Relaxed structures: HfCo2In

In HfCo2In, every Hf atom was replaced by Sc or Ti. Each began in the structure of HfCo2In, and the atoms and the lattice relaxed within its symmetry.

HfCo2In (Fm-3m), spin-polarized, relaxed in optB86b-vdW (VASP):
{"group": "Fm-3m", "cell": {"a": 6.189}, "sites": [["Co", "8c", 0.25, 0.25, 0.25], ["Hf", "4a", 0, 0, 0], ["In", "4b", 0, 0, 0.5]]}

HfCo2In (Fm-3m), spin-polarized, relaxed in MS2 (VASP):
{"group": "Fm-3m", "cell": {"a": 6.174}, "sites": [["Co", "8c", 0.25, 0.25, 0.25], ["Hf", "4a", 0, 0, 0], ["In", "4b", 0, 0, 0.5]]}

HfCo2In (Fm-3m), spin-polarized, relaxed in OFR2 (VASP):
{"group": "Fm-3m", "cell": {"a": 6.157}, "sites": [["Co", "8c", 0.25, 0.25, 0.25], ["Hf", "4a", 0, 0, 0], ["In", "4b", 0, 0, 0.5]]}

HfCo2In (Fm-3m), spin-polarized, relaxed in HSE06 (our DFT code) (doubtful):
{"group": "Fm-3m", "cell": {"a": 6.394}, "sites": [["Co", "8c", 0.25, 0.25, 0.25], ["Hf", "4a", 0, 0, 0], ["In", "4b", 0, 0, 0.5]]}

ScCo2In (Fm-3m), relaxed in PBEsol (our DFT code):
{"group": "Fm-3m", "cell": {"a": 6.113}, "sites": [["Co", "8c", 0.25, 0.25, 0.25], ["In", "4b", 0, 0, 0.5], ["Sc", "4a", 0, 0, 0]]}

ScCo2In (Fm-3m), relaxed in optB86b-vdW (VASP):
{"group": "Fm-3m", "cell": {"a": 6.152}, "sites": [["Co", "8c", 0.25, 0.25, 0.25], ["In", "4b", 0, 0, 0.5], ["Sc", "4a", 0, 0, 0]]}

ScCo2In (Fm-3m), relaxed in MS2 (VASP):
{"group": "Fm-3m", "cell": {"a": 6.145}, "sites": [["Co", "8c", 0.25, 0.25, 0.25], ["In", "4b", 0, 0, 0.5], ["Sc", "4a", 0, 0, 0]]}

ScCo2In (Fm-3m), relaxed in OFR2 (VASP):
{"group": "Fm-3m", "cell": {"a": 6.123}, "sites": [["Co", "8c", 0.25, 0.25, 0.25], ["In", "4b", 0, 0, 0.5], ["Sc", "4a", 0, 0, 0]]}

ScCo2In (Fm-3m), relaxed in HSE06 (our DFT code):
{"group": "Fm-3m", "cell": {"a": 6.144}, "sites": [["Co", "8c", 0.25, 0.25, 0.25], ["In", "4b", 0, 0, 0.5], ["Sc", "4a", 0, 0, 0]]}

TiCo2In (Fm-3m), spin-polarized, relaxed in MS2 (VASP):
{"group": "Fm-3m", "cell": {"a": 6.029}, "sites": [["Co", "8c", 0.25, 0.25, 0.25], ["In", "4b", 0, 0, 0.5], ["Ti", "4a", 0, 0, 0]]}

TiCo2In (Fm-3m), spin-polarized, relaxed in OFR2 (VASP):
{"group": "Fm-3m", "cell": {"a": 5.999}, "sites": [["Co", "8c", 0.25, 0.25, 0.25], ["In", "4b", 0, 0, 0.5], ["Ti", "4a", 0, 0, 0]]}

TiCo2In (Fm-3m), held on the lattice of HfCo2In, spin-polarized, relaxed in r2SCAN (our DFT code) (doubtful):
{"group": "Fm-3m", "cell": {"a": 6.212}, "sites": [["Co", "8c", 0.25, 0.25, 0.25], ["In", "4b", 0, 0, 0.5], ["Ti", "4a", 0, 0, 0]]}

TiCo2In (Fm-3m), held on the lattice of HfCo2In, spin-polarized, relaxed in PBEsol (our DFT code):
{"group": "Fm-3m", "cell": {"a": 6.157}, "sites": [["Co", "8c", 0.25, 0.25, 0.25], ["In", "4b", 0, 0, 0.5], ["Ti", "4a", 0, 0, 0]]}

TiCo2In (Fm-3m), held on the lattice of HfCo2In, spin-polarized, relaxed in MS2 (VASP) (doubtful):
{"group": "Fm-3m", "cell": {"a": 6.174}, "sites": [["Co", "8c", 0.25, 0.25, 0.25], ["In", "4b", 0, 0, 0.5], ["Ti", "4a", 0, 0, 0]]}

TiCo2In (Fm-3m), held on the lattice of HfCo2In, spin-polarized, relaxed in OFR2 (VASP):
{"group": "Fm-3m", "cell": {"a": 6.157}, "sites": [["Co", "8c", 0.25, 0.25, 0.25], ["In", "4b", 0, 0, 0.5], ["Ti", "4a", 0, 0, 0]]}
